Relaxed structures: AgTaO3

One point defect at a time was put into AgTaO3: Ag vacancy; Ta vacancy. The perfect cell has 40 atoms. Its lattice was held, and the atoms relaxed.

A neutral Ag vacancy in AgTaO3 (R-3c), 40-atom cell, spin-polarized, relaxed in r2SCAN (VASP):
{"group": "R32", "cell": {"a": 11.052, "c": 13.786}, "sites": [["Ag", "3b", 0, 0, 0.5], ["Ag", "9d", 0, 0.5009, 0], ["Ag", "9e", 0, 0.5004, 0.5], ["O", "9d", 0, 0.2239, 0], ["O", "9d", 0, 0.7189, 0], ["O", "9e", 0, 0.2815, 0.5], ["O", "9e", 0, 0.7827, 0.5], ["O", "18f", 0.0522, 0.8844, 0.1682], ["O", "18f", 0.0525, 0.1665, 0.6663], ["Ta", "6c", 0, 0, 0.2518], ["Ta", "18f", 0.0048, 0.5017, 0.7503]]}

A neutral Ta vacancy in AgTaO3 (R-3c), 40-atom cell, spin-polarized, relaxed in r2SCAN (VASP):
39
Lattice="0 -6.381 -4.5953 -5.5261 3.1905 -4.5953 5.5261 3.1905 -4.5953" pbc="T T T"
Ag -0.107 0.156 -11.273
O -2.063 0.143 -10.464
O 1.023 1.875 -10.49
O 1.186 -2.177 -10.381
Ag 2.953 -1.915 -8.405
O 4.969 -1.154 -8.273
O 2.272 3.291 -8.264
Ag -0.073 3.228 -8.234
O -0.341 -1.679 -8.056
Ag -2.779 -1.604 -8.128
O -3.942 0.487 -8.118
O 1.512 0.515 -8.094
O 1.593 -3.697 -8.034
O -1.224 1.126 -8.02
O -3.985 -3.482 -7.755
O -1.05 5.18 -7.79
Ta -0.017 -0.05 -6.978
Ta 2.666 4.734 -7.044
Ta 5.486 0.063 -6.861
O -5.059 1.719 -6.018
O 1.251 -1.175 -5.828
O -1.629 -0.547 -5.849
O 3.777 3.63 -5.768
O -2.315 -3.229 -5.709
O 3.975 -0.371 -5.685
O 0.36 1.502 -5.71
Ag -2.842 1.57 -5.735
O -1.578 3.533 -5.707
Ag -0.129 -3.544 -5.615
Ag 2.809 1.607 -5.623
O 1.531 -4.842 -5.52
Ta 0.007 3.135 -4.69
Ta -2.723 -1.669 -4.621
Ta 2.713 -1.637 -4.646
O -1.319 -1.888 -3.385
O 2.265 -0.004 -3.421
O -1.1 1.91 -3.349
Ag -0.084 0.185 -2.485
Ta 2.763 1.536 -2.344
